PbAu2SiS4 (I222)

PbAu2SiS4 was built from SrAu2SiS4 (I222) by replacing Sr by Pb.

We optimised the atoms and lattice with plane-wave HSE06 in VASP, keeping the symmetry. For comparison we relaxed it with r2SCAN (VASP) and the machine-learned potential PET-MAD-S 1.6.

Computing times, on virtual CPUs of a shared Intel Xeon server
Method | k-points | One run
HSE06 (VASP) | 3×3×3 | not given
r2SCAN (VASP) | 5×5×5 | not given
rSCAN (GPAW) | 5×5×5 | 7.8 min on 2 CPUs
TASK (GPAW) | 5×5×5 | 4.4 min on 2 CPUs
PET-MAD-S 1.6 | n/a | under 1 s on 1 CPU
One run is the wall time to compute the 8-atom cell from scratch, at fixed geometry with those k-points, plus any analysis of its bands, orbitals and charges, which differs between methods. Semilocal runs correct the energies, forces and stresses of HSE06 (VASP) for a coarse k-mesh, and a single run's time leaves them out.

A machine-learned potential finds that this structure, once disturbed, distorts and gains at least 25 meV per atom. Spin-orbit coupling is left out of the properties listed below, though the crystal holds Pb. The formation energy's elemental references include the S8 molecule. The HSE06 k-mesh is coarse, which can put its gap about 0.05 eV off.

The crystal is orthorhombic (I222). Its primitive cell in JSON:
{"lattice_angstrom": [[-3.1046, 3.616, 4.5124], [3.1046, -3.616, 4.5124], [3.1046, 3.616, -4.5124]], "species": ["Si", "S", "S", "S", "S", "Pb", "Au", "Au"], "fractional": [[0.5, 0.0, 0.5], [0.1832, 0.0478, 0.514], [0.5338, 0.6692, 0.486], [0.8168, 0.3308, 0.8646], [0.4662, 0.9522, 0.1354], [0.0, 0.0, 0.0], [0.2967, 0.5, 0.7967], [0.7033, 0.5, 0.2033]]}

Band gap (eV): HSE06 gives 2.34, r2SCAN gives 1.58
Formation energy (eV/atom): HSE06 gives −0.425, r2SCAN gives −0.469, PET-MAD-S 1.6 gives −0.473
Volume per atom (Å³): HSE06 gives 25.33, r2SCAN gives 24.14, PET-MAD-S 1.6 gives 24.21
Harmonic-mean electron mass (m_e): r2SCAN gives 0.534

In HSE06 the gap is direct. TASK in the program GPAW disagrees on the harmonic-mean electron mass, giving 0.775 m_e. PBEsol in the program VASP disagrees on the harmonic-mean electron mass, giving 0.367 m_e.

At 0 K, PET-MAD-S 1.6 finds a vibration that is very soft or unstable.